Crystal record: Ba3La4O9 (R3)

Ba3La4O9 was derived from Ba3Y4O9 (R3) by replacing Y by La.

Method
Structure relaxed by HSE06 in the program VASP. Also run on that structure: SCAN (VASP). Relaxed separately: r2SCAN (VASP) and the machine-learned potential SevenNet-l3i5.

Computing times, on virtual CPUs of a shared Intel Xeon server
Method | k-points | One run
HSE06 (VASP) | 2×2×2 | 7.6 min on 16 CPUs
r2SCAN (VASP) | 5×5×5 | 5.1 min on 12 CPUs
SCAN (VASP) | 5×5×5 | 14 min on 4 CPUs
mBEEF (VASP) | 5×5×5 | 41 min on 2 CPUs
DSH (VASP) | 3×3×3 | 15 min on 16 CPUs
SevenNet-l3i5 | n/a | under 1 s on 1 CPU
One run is the wall time to compute the 16-atom cell from scratch, at fixed geometry with those k-points, plus any analysis of its bands, orbitals and charges, which differs between methods. One run of DSH (VASP) leaves out the run for its permittivity. Semilocal runs correct the energies, forces and stresses of HSE06 (VASP) for a coarse k-mesh, and a single run's time leaves them out.

The HSE06 k-mesh is coarse, which can put its gap about 0.1 eV off.

Properties
Property | Method and value
Band gap (eV) | HSE06 gives 4.43, r2SCAN gives 3.34, SCAN gives 3.31
Formation energy (eV/atom) | HSE06 gives −3.190, r2SCAN gives −3.360, SevenNet-l3i5 gives −3.072
Volume per atom (Å³) | HSE06 gives 19.61, r2SCAN gives 19.73, SevenNet-l3i5 gives 20.14
Bulk modulus (GPa) | SevenNet-l3i5 gives 85
Harmonic-mean electron mass (m_e) | r2SCAN gives 0.648

In HSE06 the gap is direct; the valence edge is mainly O p. The hybrid DSH in the program VASP disagrees on the band gap, giving 5.59 eV.

Stability
At 0 K, SevenNet-l3i5 finds no imaginary vibration in a supercell of 64 atoms.

Structure
Trigonal, R3 (No. 146, hexagonal axes), with a = 6.343 Å, c = 27.018 Å
O 9b (0.0193, 0.6158, 0.0293), 9b (0.3295, 0.0680, 0.2493), 9b (0.5993, 0.0098, 0.1414)
La 3a (0, 0, 0.3009), 3a (0, 0, 0.4284), 3a (0, 0, 0.7358), 3a (0, 0, 0.8649)
Ba 3a (0, 0, 0.9961), 3a (0, 0, 0.1680), 3a (0, 0, 0.5690)

La has 6 O at 2.32 to 2.71 Å.